Relaxed structures: Ba2SnO4

Biaxial strain was applied to Ba2SnO4 in the (001) plane. Positive strain is tensile. The atoms and the rest of the lattice relaxed, so that the only stress is the imposed one.

Ba2SnO4 (I4/mmm), relaxed in rev-vdW-DF2 (VASP):
{"group": "I4/mmm", "cell": {"a": 4.175, "c": 13.281}, "sites": [["Ba", "4e", 0, 0, 0.3539], ["O", "4c", 0, 0.5, 0], ["O", "4e", 0, 0, 0.1572], ["Sn", "2a", 0, 0, 0]]}

Ba2SnO4 (I4/mmm), relaxed in TM (VASP):
{"group": "I4/mmm", "cell": {"a": 4.169, "c": 13.287}, "sites": [["Ba", "4e", 0, 0, 0.3541], ["O", "4c", 0, 0.5, 0], ["O", "4e", 0, 0, 0.1568], ["Sn", "2a", 0, 0, 0]]}

Ba2SnO4 (I4/mmm), -1.6% biaxial strain in the (001) plane, relaxed in r2SCAN (our DFT code):
{"group": "I4/mmm", "cell": {"a": 4.092, "c": 13.473}, "sites": [["Ba", "4e", 0, 0, 0.353], ["O", "4c", 0, 0.5, 0], ["O", "4e", 0, 0, 0.1548], ["Sn", "2a", 0, 0, 0]]}

Ba2SnO4 (I4/mmm), -1.6% biaxial strain in the (001) plane, relaxed in PBEsol (our DFT code):
{"group": "I4/mmm", "cell": {"a": 4.084, "c": 13.315}, "sites": [["Ba", "4e", 0, 0, 0.3531], ["O", "4c", 0, 0.5, 0], ["O", "4e", 0, 0, 0.1567], ["Sn", "2a", 0, 0, 0]]}

Ba2SnO4 (I4/mmm), -1.6% biaxial strain in the (001) plane, relaxed in rev-vdW-DF2 (VASP):
{"group": "I4/mmm", "cell": {"a": 4.108, "c": 13.431}, "sites": [["Ba", "4e", 0, 0, 0.353], ["O", "4c", 0, 0.5, 0], ["O", "4e", 0, 0, 0.1568], ["Sn", "2a", 0, 0, 0]]}

Ba2SnO4 (I4/mmm), -1.6% biaxial strain in the (001) plane, relaxed in TM (VASP):
{"group": "I4/mmm", "cell": {"a": 4.103, "c": 13.437}, "sites": [["Ba", "4e", 0, 0, 0.3532], ["O", "4c", 0, 0.5, 0], ["O", "4e", 0, 0, 0.1564], ["Sn", "2a", 0, 0, 0]]}

Ba2SnO4 (I4/mmm), -1.6% biaxial strain in the (001) plane, relaxed in optB88-vdW (CP2K):
{"group": "I4/mmm", "cell": {"a": 4.161, "c": 13.65}, "sites": [["Ba", "4e", 0, 0, 0.3531], ["O", "4c", 0, 0.5, 0], ["O", "4e", 0, 0, 0.1556], ["Sn", "2a", 0, 0, 0]]}

Ba2SnO4 (I4/mmm), -0.8% biaxial strain in the (001) plane, relaxed in r2SCAN (our DFT code):
{"group": "I4/mmm", "cell": {"a": 4.125, "c": 13.392}, "sites": [["Ba", "4e", 0, 0, 0.3534], ["O", "4c", 0, 0.5, 0], ["O", "4e", 0, 0, 0.155], ["Sn", "2a", 0, 0, 0]]}

Ba2SnO4 (I4/mmm), -0.8% biaxial strain in the (001) plane, relaxed in PBEsol (our DFT code):
{"group": "I4/mmm", "cell": {"a": 4.118, "c": 13.237}, "sites": [["Ba", "4e", 0, 0, 0.3536], ["O", "4c", 0, 0.5, 0], ["O", "4e", 0, 0, 0.1569], ["Sn", "2a", 0, 0, 0]]}

Ba2SnO4 (I4/mmm), -0.8% biaxial strain in the (001) plane, relaxed in rev-vdW-DF2 (VASP):
{"group": "I4/mmm", "cell": {"a": 4.141, "c": 13.354}, "sites": [["Ba", "4e", 0, 0, 0.3535], ["O", "4c", 0, 0.5, 0], ["O", "4e", 0, 0, 0.157], ["Sn", "2a", 0, 0, 0]]}

Ba2SnO4 (I4/mmm), -0.8% biaxial strain in the (001) plane, relaxed in TM (VASP):
{"group": "I4/mmm", "cell": {"a": 4.136, "c": 13.359}, "sites": [["Ba", "4e", 0, 0, 0.3537], ["O", "4c", 0, 0.5, 0], ["O", "4e", 0, 0, 0.1566], ["Sn", "2a", 0, 0, 0]]}

Ba2SnO4 (I4/mmm), -0.8% biaxial strain in the (001) plane, relaxed in optB88-vdW (CP2K):
{"group": "I4/mmm", "cell": {"a": 4.194, "c": 13.575}, "sites": [["Ba", "4e", 0, 0, 0.3536], ["O", "4c", 0, 0.5, 0], ["O", "4e", 0, 0, 0.1558], ["Sn", "2a", 0, 0, 0]]}

Ba2SnO4 (I4/mmm), +0.8% biaxial strain in the (001) plane, relaxed in r2SCAN (our DFT code):
{"group": "I4/mmm", "cell": {"a": 4.192, "c": 13.237}, "sites": [["Ba", "4e", 0, 0, 0.3543], ["O", "4c", 0, 0.5, 0], ["O", "4e", 0, 0, 0.1555], ["Sn", "2a", 0, 0, 0]]}

Ba2SnO4 (I4/mmm), +0.8% biaxial strain in the (001) plane, relaxed in PBEsol (our DFT code):
{"group": "I4/mmm", "cell": {"a": 4.184, "c": 13.088}, "sites": [["Ba", "4e", 0, 0, 0.3546], ["O", "4c", 0, 0.5, 0], ["O", "4e", 0, 0, 0.1574], ["Sn", "2a", 0, 0, 0]]}

Ba2SnO4 (I4/mmm), +0.8% biaxial strain in the (001) plane, relaxed in rev-vdW-DF2 (VASP):
{"group": "I4/mmm", "cell": {"a": 4.208, "c": 13.208}, "sites": [["Ba", "4e", 0, 0, 0.3544], ["O", "4c", 0, 0.5, 0], ["O", "4e", 0, 0, 0.1575], ["Sn", "2a", 0, 0, 0]]}

Ba2SnO4 (I4/mmm), +0.8% biaxial strain in the (001) plane, relaxed in TM (VASP):
{"group": "I4/mmm", "cell": {"a": 4.203, "c": 13.208}, "sites": [["Ba", "4e", 0, 0, 0.3546], ["O", "4c", 0, 0.5, 0], ["O", "4e", 0, 0, 0.157], ["Sn", "2a", 0, 0, 0]]}

Ba2SnO4 (I4/mmm), +0.8% biaxial strain in the (001) plane, relaxed in optB88-vdW (CP2K):
{"group": "I4/mmm", "cell": {"a": 4.262, "c": 13.432}, "sites": [["Ba", "4e", 0, 0, 0.3545], ["O", "4c", 0, 0.5, 0], ["O", "4e", 0, 0, 0.1562], ["Sn", "2a", 0, 0, 0]]}

Ba2SnO4 (I4/mmm), +1.6% biaxial strain in the (001) plane, relaxed in r2SCAN (our DFT code):
{"group": "I4/mmm", "cell": {"a": 4.225, "c": 13.165}, "sites": [["Ba", "4e", 0, 0, 0.3547], ["O", "4c", 0, 0.5, 0], ["O", "4e", 0, 0, 0.1557], ["Sn", "2a", 0, 0, 0]]}

Ba2SnO4 (I4/mmm), +1.6% biaxial strain in the (001) plane, relaxed in PBEsol (our DFT code):
{"group": "I4/mmm", "cell": {"a": 4.217, "c": 13.016}, "sites": [["Ba", "4e", 0, 0, 0.3551], ["O", "4c", 0, 0.5, 0], ["O", "4e", 0, 0, 0.1576], ["Sn", "2a", 0, 0, 0]]}

Ba2SnO4 (I4/mmm), +1.6% biaxial strain in the (001) plane, relaxed in rev-vdW-DF2 (VASP):
{"group": "I4/mmm", "cell": {"a": 4.242, "c": 13.138}, "sites": [["Ba", "4e", 0, 0, 0.3549], ["O", "4c", 0, 0.5, 0], ["O", "4e", 0, 0, 0.1577], ["Sn", "2a", 0, 0, 0]]}

Ba2SnO4 (I4/mmm), +1.6% biaxial strain in the (001) plane, relaxed in TM (VASP):
{"group": "I4/mmm", "cell": {"a": 4.236, "c": 13.134}, "sites": [["Ba", "4e", 0, 0, 0.3551], ["O", "4c", 0, 0.5, 0], ["O", "4e", 0, 0, 0.1573], ["Sn", "2a", 0, 0, 0]]}

Ba2SnO4 (I4/mmm), +1.6% biaxial strain in the (001) plane, relaxed in optB88-vdW (CP2K):
{"group": "I4/mmm", "cell": {"a": 4.296, "c": 13.363}, "sites": [["Ba", "4e", 0, 0, 0.355], ["O", "4c", 0, 0.5, 0], ["O", "4e", 0, 0, 0.1564], ["Sn", "2a", 0, 0, 0]]}

Ba2SnO4 (I4/mmm), +1.6% biaxial strain in the (001) plane, other dimensions held, relaxed in r2SCAN (our DFT code):
{"group": "I4/mmm", "cell": {"a": 4.225, "c": 13.314}, "sites": [["Ba", "4e", 0, 0, 0.3549], ["O", "4c", 0, 0.5, 0], ["O", "4e", 0, 0, 0.1548], ["Sn", "2a", 0, 0, 0]]}

Ba2SnO4 (I4/mmm), +1.6% biaxial strain in the (001) plane, other dimensions held, relaxed in PBEsol (our DFT code):
{"group": "I4/mmm", "cell": {"a": 4.217, "c": 13.161}, "sites": [["Ba", "4e", 0, 0, 0.3551], ["O", "4c", 0, 0.5, 0], ["O", "4e", 0, 0, 0.1568], ["Sn", "2a", 0, 0, 0]]}

Ba2SnO4 (I4/mmm), +1.6% biaxial strain in the (001) plane, other dimensions held, relaxed in rev-vdW-DF2 (VASP):
{"group": "I4/mmm", "cell": {"a": 4.242, "c": 13.282}, "sites": [["Ba", "4e", 0, 0, 0.3549], ["O", "4c", 0, 0.5, 0], ["O", "4e", 0, 0, 0.1569], ["Sn", "2a", 0, 0, 0]]}

Ba2SnO4 (I4/mmm), +1.6% biaxial strain in the (001) plane, other dimensions held, relaxed in TM (VASP):
{"group": "I4/mmm", "cell": {"a": 4.236, "c": 13.288}, "sites": [["Ba", "4e", 0, 0, 0.3552], ["O", "4c", 0, 0.5, 0], ["O", "4e", 0, 0, 0.1564], ["Sn", "2a", 0, 0, 0]]}

Ba2SnO4 (I4/mmm), +1.6% biaxial strain in the (001) plane, other dimensions held, relaxed in optB88-vdW (CP2K):
{"group": "I4/mmm", "cell": {"a": 4.296, "c": 13.502}, "sites": [["Ba", "4e", 0, 0, 0.355], ["O", "4c", 0, 0.5, 0], ["O", "4e", 0, 0, 0.1556], ["Sn", "2a", 0, 0, 0]]}
